Trigonal Al8Te2Se3S3 from first principles

This crystal was derived from Ga8Te2Se3S3 (P3m1; itself made from GaSe by substitution) by replacing Ga by Al.

The geometry is from PBE+D3(BJ) (420 eV cutoff) under symmetry constraints. Single-point runs followed with the hybrid HSEsol. Values from the machine-learned potential PET-OMat-S+D3(BJ) follow a separate relaxation.

Computing times, on virtual CPUs of a shared Intel Xeon (Granite Rapids) server
Method | k-points | One run
PBE+D3(BJ) | 8×8×1 | 1.9 min on 1 CPU
r2SCAN+rVV10 | 8×8×1 | 80 s on 1 CPU
HSEsol | 4×4×1 | 10 min on 1 CPU
PET-OMat-S+D3(BJ) | n/a | under 1 s on 1 CPU
One run is the wall time to compute the 16-atom cell from scratch, at fixed geometry with those k-points, plus any analysis of its bands, orbitals and charges, which differs between methods.

Spin-orbit coupling is left out of the properties listed below, though the crystal holds Te. The formation energy's elemental references include the S8 molecule.

The crystal is trigonal (P3m1). Its primitive cell in POSCAR format:
Al8Te2Se3S3
1.0
3.748 0 0
-1.874 3.2459 0
0 0 32.4119
S Al Se Te
3 8 3 2
Direct
0 0 0.0827
0.6667 0.3333 0.1779
0.6667 0.3333 0.6707
0.3333 0.6667 0.0528
0.3333 0.6667 0.4583
0 0 0.2078
0 0 0.2869
0.3333 0.6667 0.5373
0.3333 0.6667 0.9739
0 0 0.7005
0 0 0.7794
0 0 0.4224
0.6667 0.3333 0.3228
0 0 0.5732
0 0 0.9295
0.6667 0.3333 0.8239

Property | Method and value
Band gap (eV) | PBE+D3(BJ) gives 0.58, HSEsol gives 1.09
Formation energy (eV/atom) | PBE+D3(BJ) gives −0.618, PET-OMat-S+D3(BJ) gives −0.610
Volume per atom (Å³) | PBE+D3(BJ) gives 24.64, PET-OMat-S+D3(BJ) gives 24.53
Bulk modulus (GPa) | PET-OMat-S+D3(BJ) gives 31
Harmonic-mean electron mass (m_e) | PBE+D3(BJ) gives 0.619

In PBE+D3(BJ) the gap is indirect; the valence edge is mainly Te p.

At 0 K, PBE+D3(BJ) finds no imaginary vibration at the zone centre.